Relaxed structures: Sr3CaHf4O12

In Sr3CaHf4O12, one Hf atom in 8 (site 2 of 2) was replaced by Sc, Ti or Lu. All runs used one cell of 40 atoms, in which the atoms and the lattice relaxed.

Sc substituting for Hf (site 2 of 2) in Sr3CaHf4O12 (Pm), 1 in 8, spin-polarized, relaxed in r2SCAN:
40
Lattice="-5.7034 -0.002 -5.78 5.7227 -0.0026 -5.7911 -5.7126 -8.1246 0.0024" pbc="T T T"
Sr -5.691 -8.111 -11.538
O -1.174 -1.714 -10.177
O -4.027 -5.799 -9.791
O -0.378 -4.078 -8.772
Sr -8.428 -8.109 -8.721
Sc -5.654 -6.089 -8.502
Hf 0.054 -2.063 -8.512
O 0.45 -0.037 -8.395
Sr -2.87 -4.083 -8.345
O -7.331 -6.368 -7.289
O -1.609 -6.376 -7.308
O -1.619 -1.764 -7.31
O -4.474 -5.681 -6.804
O 1.221 -2.462 -6.821
O -4.49 -2.443 -6.813
Sr -5.71 -8.099 -5.834
O -7.983 -4.063 -5.705
O -2.266 -4.059 -5.699
Hf -8.517 -6.073 -5.631
Hf -2.813 -6.068 -5.64
Hf -2.799 -2.059 -5.631
Hf 2.903 -2.056 -5.643
O -3.205 -0.006 -5.585
O 2.511 -0.003 -5.594
Ca -5.623 -4.071 -5.404
Ca 0.098 -4.121 -5.34
O -6.9 -6.435 -4.373
O -1.201 -6.391 -4.39
O -1.184 -1.684 -4.379
O -4.037 -5.795 -3.976
O -4.029 -2.345 -3.975
O 1.687 -2.319 -3.977
O -0.331 -4.039 -2.962
Sr -8.506 -8.112 -2.925
Hf -5.67 -6.079 -2.721
Hf 0.046 -2.024 -2.726
O -5.23 -8.115 -2.572
Sr -2.799 -4.086 -2.573
O -1.629 -1.751 -1.528
O -4.498 -5.677 -1.04

Sc substituting for Hf (site 2 of 2) in Sr3CaHf4O12 (Pm), 1 in 8, spin-polarized, relaxed in PBEsol:
40
Lattice="-5.6714 -0.0025 -5.7587 5.6932 -0.0023 -5.7724 -5.6824 -8.0867 0.0035" pbc="T T T"
O -1.16 -1.691 -10.145
O -3.996 -5.754 -9.747
O -0.395 -4.059 -8.753
Sr -8.375 -8.073 -8.706
Sc -5.624 -6.058 -8.473
Hf 0.057 -2.053 -8.482
O 0.466 -0.034 -8.36
Sr -2.859 -4.065 -8.3
O -7.298 -6.356 -7.271
O -1.608 -6.363 -7.292
O -1.615 -1.74 -7.29
O -4.457 -5.646 -6.773
O 1.207 -2.466 -6.789
O -4.471 -2.443 -6.779
Sr -5.685 -8.06 -5.829
Sr 0.007 -8.071 -5.754
O -7.919 -4.044 -5.699
O -2.235 -4.041 -5.691
Hf -8.472 -6.044 -5.611
Hf -2.795 -6.041 -5.619
Hf -2.783 -2.048 -5.61
Hf 2.887 -2.048 -5.624
O 2.479 -0.003 -5.563
O -3.205 -0.005 -5.55
Ca -5.586 -4.057 -5.377
Ca 0.104 -4.105 -5.307
O -6.855 -6.419 -4.364
O -1.183 -6.376 -4.382
O -1.171 -1.658 -4.368
O -4.006 -5.752 -3.953
O -3.998 -2.35 -3.951
O 1.687 -2.323 -3.955
O -0.347 -4.021 -2.955
Sr -8.459 -8.072 -2.931
Hf -5.639 -6.052 -2.711
Hf 0.046 -2.017 -2.717
O -5.18 -8.076 -2.553
Sr -2.783 -4.068 -2.549
O -1.626 -1.723 -1.528
O -4.484 -5.635 -1.027

Ti substituting for Hf (site 2 of 2) in Sr3CaHf4O12 (Pm), 1 in 8, relaxed in r2SCAN:
40
Lattice="-5.6884 -0.0011 -5.7428 5.7042 -0.0063 -5.7504 -5.6926 -8.0765 -0.0013" pbc="T T T"
Sr -5.653 -8.035 -11.425
O -1.171 -1.674 -10.114
O -4.102 -5.824 -9.717
O -0.38 -4.041 -8.717
Sr -8.382 -8.048 -8.638
Ti -5.658 -6.042 -8.458
Hf 0.038 -2.05 -8.469
O -5.312 -8.009 -8.376
Sr -2.875 -4.085 -8.311
O -7.21 -6.273 -7.255
O -1.617 -1.744 -7.271
O -1.575 -6.365 -7.233
O -4.459 -5.729 -6.872
O 1.201 -2.399 -6.773
O -4.484 -2.462 -6.749
Sr -5.692 -8.059 -5.795
O -2.268 -4.049 -5.674
O -8.862 -8.075 -5.597
Hf -8.496 -6.035 -5.594
Hf -2.797 -6.043 -5.6
O -7.974 -4.041 -5.635
Hf -2.789 -2.049 -5.598
Hf 2.893 -2.041 -5.596
O -3.194 -8.075 -5.534
Ca -5.625 -4.1 -5.417
Ca 0.094 -4.062 -5.296
O -1.152 -1.745 -4.36
O -6.904 -6.402 -4.331
O -1.187 -6.318 -4.278
O -4.062 -5.726 -3.999
O -3.995 -2.264 -3.921
O 1.677 -2.347 -3.945
Sr -8.511 -8.061 -2.889
O -0.283 -4.113 -2.881
Hf -5.652 -6.043 -2.709
Hf 0.057 -2.025 -2.693
Sr -2.773 -4.049 -2.578
O 0.495 -0.006 -2.56
O -1.634 -1.766 -1.533
O -4.454 -5.629 -1.058

Ti substituting for Hf (site 2 of 2) in Sr3CaHf4O12 (Pm), 1 in 8, relaxed in PBEsol:
40
Lattice="-5.6587 -0.0011 -5.7251 5.6756 -0.0069 -5.7339 -5.663 -8.0388 -0.0012" pbc="T T T"
Sr -5.63 -7.998 -11.408
O -1.16 -1.648 -10.087
O -4.073 -5.784 -9.679
O -0.402 -4.023 -8.699
Sr -8.332 -8.009 -8.627
Ti -5.627 -6.016 -8.436
Hf 0.039 -2.041 -8.444
O -5.266 -7.972 -8.347
Sr -2.866 -4.069 -8.271
O -1.613 -1.713 -7.253
O -1.575 -6.358 -7.219
O -7.18 -6.26 -7.24
O -4.443 -5.693 -6.843
O -4.466 -2.468 -6.722
O 1.189 -2.4 -6.746
Sr -5.668 -8.022 -5.796
O -2.23 -4.031 -5.675
O -8.835 -8.039 -5.564
Hf -8.452 -6.007 -5.578
Hf -2.784 -6.015 -5.584
O -7.911 -4.021 -5.635
Hf -2.774 -2.041 -5.582
Hf 2.878 -2.031 -5.58
O -3.2 -8.038 -5.5
Ca -5.588 -4.084 -5.387
Ca 0.101 -4.043 -5.27
O -1.14 -1.721 -4.351
O -6.859 -6.388 -4.325
O -1.174 -6.302 -4.271
O -4.032 -5.676 -3.979
O 1.674 -2.358 -3.929
O -3.967 -2.274 -3.901
Sr -8.464 -8.025 -2.9
O -0.297 -4.094 -2.876
Hf -5.622 -6.015 -2.7
Hf 0.058 -2.014 -2.684
Sr -2.759 -4.03 -2.552
O 0.517 -0.005 -2.542
O -1.632 -1.737 -1.534
O -4.441 -5.588 -1.044

Lu substituting for Hf (site 2 of 2) in Sr3CaHf4O12 (Pm), 1 in 8, spin-polarized, relaxed in r2SCAN:
40
Lattice="-5.7196 -0.0051 -5.7979 5.7369 0.0042 -5.8071 -5.7349 -8.1551 0.004" pbc="T T T"
O -1.182 -1.73 -10.197
O -3.994 -5.754 -9.811
O -0.362 -4.087 -8.777
Sr -2.768 -0.016 -8.765
Lu -5.679 -6.104 -8.526
Hf 0.054 -2.062 -8.531
Sr -2.837 -4.06 -8.358
O 0.515 -0.068 -8.384
O -7.411 -6.448 -7.311
O -1.638 -6.374 -7.345
O -1.62 -1.769 -7.324
O -4.5 -5.656 -6.766
O 1.232 -2.482 -6.846
O -4.495 -2.436 -6.849
Sr -5.726 -8.149 -5.814
O -7.999 -4.082 -5.748
O -2.273 -4.071 -5.703
Hf 2.915 -2.061 -5.66
Hf -8.546 -6.098 -5.644
Hf -2.819 -6.091 -5.649
Hf -2.814 -2.058 -5.644
O -3.231 -0.005 -5.561
O 2.51 -0.003 -5.626
Ca 0.096 -4.093 -5.396
Ca -5.64 -4.046 -5.384
O -1.207 -6.48 -4.445
O -6.911 -6.446 -4.397
O -1.2 -1.673 -4.39
O -4.034 -5.839 -3.964
O -4.062 -2.38 -4.004
O 1.685 -2.317 -3.997
O -0.406 -4.014 -3.019
Sr -8.492 -8.154 -2.934
Hf -5.693 -6.103 -2.731
Hf 0.041 -2.042 -2.742
O -5.28 -8.146 -2.598
Sr -2.855 -4.087 -2.572
O -1.618 -1.746 -1.52
O -4.527 -5.716 -1.029
Sr -0.003 -0.019 -0.013

Lu substituting for Hf (site 2 of 2) in Sr3CaHf4O12 (Pm), 1 in 8, spin-polarized, relaxed in PBEsol:
40
Lattice="-5.6876 -0.0039 -5.7773 5.7082 0.0045 -5.7898 -5.7039 -8.1185 0.0066" pbc="T T T"
O -1.166 -1.707 -10.168
O -3.963 -5.708 -9.77
O -0.377 -4.069 -8.757
Sr -2.747 -0.015 -8.751
Lu -5.644 -6.076 -8.493
Hf 0.058 -2.05 -8.502
Sr -2.823 -4.039 -8.313
O 0.533 -0.067 -8.347
O -7.376 -6.435 -7.291
O -1.634 -6.361 -7.326
O -1.617 -1.743 -7.307
O 1.22 -2.483 -6.815
O -4.476 -2.436 -6.819
O -4.481 -5.616 -6.734
Sr -5.698 -8.113 -5.806
O -7.935 -4.063 -5.741
O -2.241 -4.052 -5.698
Hf -8.499 -6.071 -5.622
Hf -2.802 -6.062 -5.629
Hf 2.901 -2.053 -5.643
Hf -2.797 -2.046 -5.624
O 2.483 -0.002 -5.596
O -3.234 -0.004 -5.531
Ca 0.104 -4.078 -5.365
Ca -5.602 -4.024 -5.354
O -1.191 -6.463 -4.434
O -6.868 -6.435 -4.385
O -1.187 -1.645 -4.381
O -4.032 -2.386 -3.983
O 1.686 -2.321 -3.976
O -4.003 -5.798 -3.941
O -0.42 -3.996 -3.017
Sr -8.443 -8.118 -2.935
Hf -5.661 -6.076 -2.72
Hf 0.04 -2.034 -2.734
O -5.23 -8.109 -2.579
Sr -2.84 -4.069 -2.548
O -1.616 -1.722 -1.521
O -4.51 -5.679 -1.017
Sr -0.01 -0.019 -0.028
